Relaxed structures: In2TeS

In In2TeS, every In atom was replaced by Ga, Hg or Pb. Each began in the structure of In2TeS, and the atoms and the lattice relaxed within its symmetry.

In2TeS (R-3m), unstable to distortion according to a learned potential, relaxed in PBE (VASP):
{"group": "R-3m", "cell": {"a": 4.237, "c": 20.783}, "sites": [["In", "6c", 0, 0, 0.2585], ["S", "3a", 0, 0, 0], ["Te", "3b", 0, 0, 0.5]]}

Ga2TeS (R-3m), unstable to distortion according to a learned potential, relaxed in PBE (VASP):
{"group": "R-3m", "cell": {"a": 3.967, "c": 19.471}, "sites": [["Ga", "6c", 0, 0, 0.2586], ["S", "3a", 0, 0, 0], ["Te", "3b", 0, 0, 0.5]]}

Hg2TeS (R-3m), held on the lattice of In2TeS, relaxed in PBE (VASP):
{"group": "R-3m", "cell": {"a": 4.237, "c": 20.782}, "sites": [["Hg", "6c", 0, 0, 0.258], ["S", "3a", 0, 0, 0], ["Te", "3b", 0, 0, 0.5]]}
